Relaxed structures: HgMoO4

One point defect at a time was put into HgMoO4: Hg vacancy; Mo-on-Hg antisite. The perfect cell has 24 atoms. Its lattice was held, and the atoms relaxed.

A neutral Hg vacancy in HgMoO4 (C2/c), 24-atom cell, spin-polarized, relaxed in r2SCAN (VASP):
{"group": "P-1", "cell": {"a": 6.11, "b": 6.453, "c": 10.17, "alpha": 72.57, "beta": 72.52, "gamma": 61.75}, "sites": [["Hg", "1b", 0, 0, 0.5], ["Hg", "2i", 0.4984, 0.248, 0.2441], ["Mo", "2i", 0.1943, 0.3766, 0.6252], ["Mo", "2i", 0.1956, 0.8709, 0.127], ["O", "2i", 0.0002, 0.155, 0.0181], ["O", "2i", 0.0011, 0.3236, 0.4811], ["O", "2i", 0.1822, 0.5722, 0.2389], ["O", "2i", 0.1844, 0.0737, 0.7336], ["O", "2i", 0.2609, 0.9928, 0.2337], ["O", "2i", 0.2794, 0.4819, 0.7279], ["O", "2i", 0.4726, 0.25, 0.5062], ["O", "2i", 0.4748, 0.7477, 0.011]]}

A neutral Hg vacancy in HgMoO4 (C2/c), 24-atom cell, spin-polarized, relaxed in PBEsol (Quantum ESPRESSO):
{"group": "P-1", "cell": {"a": 6.102, "b": 6.391, "c": 10.166, "alpha": 72.69, "beta": 72.53, "gamma": 61.48}, "sites": [["Hg", "1f", 0.5, 0, 0.5], ["Hg", "2i", 0.0107, 0.2479, 0.2443], ["Mo", "2i", 0.1897, 0.1289, 0.874], ["Mo", "2i", 0.1943, 0.6241, 0.3752], ["O", "2i", 0.007, 0.0716, 0.7355], ["O", "2i", 0.0108, 0.5694, 0.2391], ["O", "2i", 0.174, 0.8428, 0.9831], ["O", "2i", 0.1942, 0.3215, 0.4835], ["O", "2i", 0.2251, 0.7536, 0.4938], ["O", "2i", 0.2293, 0.2558, 0.9891], ["O", "2i", 0.4856, 0.0047, 0.7674], ["O", "2i", 0.4899, 0.515, 0.2741]]}

A neutral Mo-on-Hg antisite in HgMoO4 (C2/c), 24-atom cell, spin-polarized, relaxed in r2SCAN (VASP):
{"group": "P-1", "cell": {"a": 6.11, "b": 6.453, "c": 10.17, "alpha": 72.57, "beta": 72.52, "gamma": 61.75}, "sites": [["Hg", "1b", 0, 0, 0.5], ["Hg", "2i", 0.4583, 0.7516, 0.7494], ["Mo", "1c", 0, 0.5, 0], ["Mo", "2i", 0.1415, 0.3845, 0.6428], ["Mo", "2i", 0.2276, 0.8735, 0.1148], ["O", "2i", 0.0116, 0.175, 0.01], ["O", "2i", 0.0275, 0.3173, 0.4774], ["O", "2i", 0.137, 0.4978, 0.7864], ["O", "2i", 0.1426, 0.0735, 0.7365], ["O", "2i", 0.2377, 0.5772, 0.2386], ["O", "2i", 0.2836, 0.001, 0.2183], ["O", "2i", 0.449, 0.2795, 0.5549], ["O", "2i", 0.46, 0.2762, 0.9842]]}

A neutral Mo-on-Hg antisite in HgMoO4 (C2/c), 24-atom cell, spin-polarized, relaxed in PBEsol (Quantum ESPRESSO):
{"group": "P-1", "cell": {"a": 6.102, "b": 6.391, "c": 10.166, "alpha": 72.69, "beta": 72.53, "gamma": 61.48}, "sites": [["Hg", "1f", 0.5, 0, 0.5], ["Hg", "2i", 0.0772, 0.756, 0.7512], ["Mo", "1e", 0.5, 0.5, 0], ["Mo", "2i", 0.1444, 0.6136, 0.3553], ["Mo", "2i", 0.2728, 0.1352, 0.8705], ["O", "2i", 0.0871, 0.0746, 0.7424], ["O", "2i", 0.0948, 0.4347, 0.7465], ["O", "2i", 0.1792, 0.3102, 0.477], ["O", "2i", 0.2492, 0.853, 0.9772], ["O", "2i", 0.2703, 0.7199, 0.4357], ["O", "2i", 0.292, 0.3138, 0.9749], ["O", "2i", 0.3845, 0.5023, 0.2048], ["O", "2i", 0.4295, 0.9831, 0.224]]}
